Relaxed structures: LiPr2O3H

In LiPr2O3H, every O atom was replaced by S or Se. Each began in the structure of LiPr2O3H, and the atoms and the lattice relaxed within its symmetry.

LiPr2S3H (Immm), spin-polarized, unstable to distortion according to a learned potential, relaxed in r2SCAN:
{"group": "Immm", "cell": {"a": 3.962, "b": 4.396, "c": 15.05}, "sites": [["H", "2b", 0, 0.5, 0.5], ["Li", "2a", 0, 0, 0], ["Pr", "4i", 0, 0, 0.3652], ["S", "2d", 0, 0.5, 0], ["S", "4i", 0, 0, 0.1766]]}

LiPr2Se3H (Immm), spin-polarized, unstable to distortion according to a learned potential, relaxed in r2SCAN:
{"group": "Immm", "cell": {"a": 4.085, "b": 4.598, "c": 15.836}, "sites": [["H", "2b", 0, 0.5, 0.5], ["Li", "2a", 0, 0, 0], ["Pr", "4i", 0, 0, 0.3651], ["Se", "2d", 0, 0.5, 0], ["Se", "4i", 0, 0, 0.1771]]}
